Relaxed structures: RuIr2Co2

Films of RuIr2Co2 were cut with (0001) or (10-11) faces. Each has the bulk's composition, and bare surfaces. Indices refer to the conventional cell of the ordered crystal (R-3m). The in-plane lattice was held at the bulk's, and all atoms relaxed.

RuIr2Co2 (R-3m), spin-polarized, relaxed in PBEsol:
{"group": "R-3m", "cell": {"a": 2.637, "c": 31.432}, "sites": [["Co", "6c", 0, 0, 0.3984], ["Ir", "6c", 0, 0, 0.2027], ["Ru", "3a", 0, 0, 0]]}

The (0001) surface of RuIr2Co2 (R-3m), 10.5 Å film, spin-polarized, relaxed in r2SCAN:
5
Lattice="2.6624 0 0 -1.3312 2.3057 0 0 0 21.2137" pbc="T T F"
Ir 0 0 6.44
Co 0 1.537 8.488
Ru 1.331 0.769 10.607
Co 0 0 12.725
Ir 0 1.537 14.774

The (0001) surface of RuIr2Co2 (R-3m), 10.5 Å film, spin-polarized, relaxed in PBEsol:
5
Lattice="2.6369 0 0 -1.3185 2.2836 0 0 0 21.2137" pbc="T T F"
Ir 0 0 6.542
Co 0 1.522 8.56
Ru 1.318 0.761 10.607
Co 0 0 12.653
Ir 0 1.522 14.672

The (10-11) surface of RuIr2Co2 (R-3m), 9.1 Å film, spin-polarized, relaxed in r2SCAN:
20
Lattice="10.7419 0.0066 0 -0.3315 2.6416 0 0 0 21.6475" pbc="T T F"
Co 8.282 2.381 6.753
Ir 4.137 0.519 7.035
Ru 10.447 1.311 7.476
Ir 6.05 2.101 7.726
Co 1.866 0.234 8.363
Co 8.224 1.032 8.788
Ir 3.653 1.8 9.273
Ru 10.06 2.604 9.661
Ir 6.07 0.762 10.091
Co 1.504 1.53 10.59
Co 7.908 2.334 11.058
Ir 3.673 0.461 11.556
Ru 10.093 1.267 11.986
Ir 5.759 2.064 12.374
Co 1.519 0.191 12.86
Co 7.877 0.989 13.285
Ir 3.362 1.764 13.921
Ru 9.706 2.56 14.172
Ir 5.606 0.704 14.612
Co 1.129 1.483 14.894

The (10-11) surface of RuIr2Co2 (R-3m), 9.1 Å film, spin-polarized, relaxed in PBEsol:
20
Lattice="10.5872 0 0 -0.3284 2.6164 0 0 0 21.6475" pbc="T T F"
Co 8.156 2.352 6.809
Ir 4.027 0.505 7.037
Ru 10.262 1.288 7.521
Ir 5.944 2.075 7.76
Co 1.828 0.229 8.393
Co 8.119 1.019 8.806
Ir 3.606 1.781 9.271
Ru 9.949 2.577 9.69
Ir 5.996 0.753 10.109
Co 1.469 1.513 10.589
Co 7.804 2.308 11.058
Ir 3.606 0.453 11.539
Ru 9.912 1.244 11.958
Ir 5.668 2.04 12.376
Co 1.483 0.186 12.842
Co 7.774 0.976 13.255
Ir 3.329 1.747 13.888
Ru 9.599 2.534 14.127
Ir 5.575 0.7 14.61
Co 1.118 1.469 14.839
